BaRhAgAs2 (I-4m2)

BaRhAgAs2 was derived from BaPdAgAs2 (I-4m2; itself made from BaPd2As2 by substitution) by replacing Pd by Rh.

Quantum ESPRESSO relaxed the cell in PBE, with SPMS 1.0 norm-conserving PBE pseudopotentials, cutoffs of 60 Ry for the orbitals and 240 Ry for the density, and Gaussian smearing of 0.1 eV. That geometry also served for r2SCAN (GPAW). A copy was also relaxed with the machine-learned potential PET-OMat-S.

Computing times, on virtual CPUs of a shared server
Method | k-points | One run
PBE (Quantum ESPRESSO) | 8×8×8 | 2.2 min on 4 CPUs
r2SCAN (GPAW) | 8×8×8 | not given
PET-OMat-S | n/a | under 1 s on 1 CPU
One run is the wall time to compute the 5-atom cell from scratch, at fixed geometry with those k-points, plus any analysis of its bands, orbitals and charges, which differs between methods.

The density of states is a broadened average over interpolated bands, and can be 20% or more from the value at the Fermi level itself.

The crystal is tetragonal, I-4m2 (No. 119), with a = 4.434 Å, c = 11.513 Å. Its sites are As 4e (0, 0, 0.3652); Rh 2d (1/2, 0, 1/4); Ag 2c (0, 1/2, 1/4); Ba 2a (0, 0, 0).

At 0 K, local-orbital WC in the program SIESTA finds no imaginary vibration at the zone centre, though PET-OMat-S finds a vibration that is very soft or unstable.

Property | Method and value
Formation energy (eV/atom) | PBE gives −0.524, PET-OMat-S gives −0.514
Volume per atom (Å³) | PBE gives 22.64, PET-OMat-S gives 22.85
Bulk modulus (GPa) | PET-OMat-S gives 40
Density of states at E_F (states/eV per atom) | PBE gives 0.72, r2SCAN gives 0.63
Shear modulus (GPa) | PET-OMat-S gives 22
Highest phonon at Γ (cm⁻¹) | PET-OMat-S gives 197

It has no band gap in PBE, and the states at the Fermi level are mainly Rh d and As p. Local-orbital WC in the program SIESTA disagrees on the bulk modulus, giving 62 GPa.